Relaxed structures: Lu2O3

In Lu2O3, every Lu atom was replaced by Sc or La. Each began in the structure of Lu2O3, and the atoms and the lattice relaxed within its symmetry.

Sc2O3 (Ia-3), held on the lattice of Lu2O3, relaxed in PBEsol (doubtful):
{"group": "Ia-3", "cell": {"a": 10.315}, "sites": [["O", "48e", 0.0964, 0.1347, 0.6346], ["Sc", "8a", 0, 0, 0], ["Sc", "24d", 0, 0.25, 0.2931]]}
